Relaxed structures: ZrRuBi

In ZrRuBi at 2 GPa, every Zr atom was replaced by Ti or Hf. Each began in the structure of ZrRuBi, and the atoms and the lattice relaxed at 2 GPa within its symmetry.

TiRuBi (P-62m), at 2 GPa, relaxed in PBEsol (VASP):
{"group": "P-62m", "cell": {"a": 6.778, "c": 4.109}, "sites": [["Bi", "1b", 0, 0, 0.5], ["Bi", "2c", "1/3", "2/3", 0], ["Ru", "3f", 0, 0.243, 0], ["Ti", "3g", 0, 0.571, 0.5]]}

HfRuBi (P-62m), at 2 GPa, relaxed in PBEsol (VASP):
{"group": "P-62m", "cell": {"a": 6.834, "c": 4.263}, "sites": [["Bi", "1b", 0, 0, 0.5], ["Bi", "2c", "1/3", "2/3", 0], ["Hf", "3g", 0, 0.5636, 0.5], ["Ru", "3f", 0, 0.2413, 0]]}
